Hexagonal Ti6GaBSb from first principles

The starting structure is that of Ti6BSi2 (P-62m), with Si replaced by equal parts of Ga and Sb in one ordered arrangement.

Method
PBE: plane-wave DFT (VASP), gave the structure
SevenNet-0: machine-learned potential, relaxed for itself
r2SCAN: meta-GGA DFT (VASP), relaxed for itself

Computing times, on virtual CPUs of a shared server
Method | k-points | One run
PBE (VASP) | 5×5×9 | 1.7 min on 1 CPU
r2SCAN (VASP) | 5×5×9 | 2.1 min on 2 CPUs
SevenNet-0 | n/a | under 1 s on 1 CPU
One run is the wall time to compute the 9-atom cell from scratch, at fixed geometry with those k-points, plus any analysis of its bands, orbitals and charges, which differs between methods.

The density of states is a broadened average over interpolated bands, and can be 20% or more from the value at the Fermi level itself.

Structure
data_Ti6GaBSb
_symmetry_space_group_name_H-M 'P-6'
_symmetry_Int_Tables_number 174
_cell_length_a 7.003
_cell_length_b 7.003
_cell_length_c 3.412
_cell_angle_alpha 90
_cell_angle_beta 90
_cell_angle_gamma 120
loop_
_atom_site_label
_atom_site_fract_x
_atom_site_fract_y
_atom_site_fract_z
B1 0 0 0
Ti1 0.0056 0.2312 0.5
Ti2 0.0085 0.6224 0
Ga1 0.3333 0.6667 0.5
Sb1 0.6667 0.3333 0.5

Properties
Property | PBE | SevenNet-0 | r2SCAN
Formation energy (eV/atom) | −0.496 | −0.563 | n/a
Volume per atom (Å³) | 16.10 | 16.09 | 15.95
Bulk modulus (GPa) | n/a | 135 | n/a
Density of states at E_F (states/eV per atom) | 0.68 | n/a | 0.60

It has no band gap in PBE, and the states at the Fermi level are mainly Ti d.

Stability
At 0 K, SevenNet-0 finds no imaginary vibration in a supercell of 36 atoms.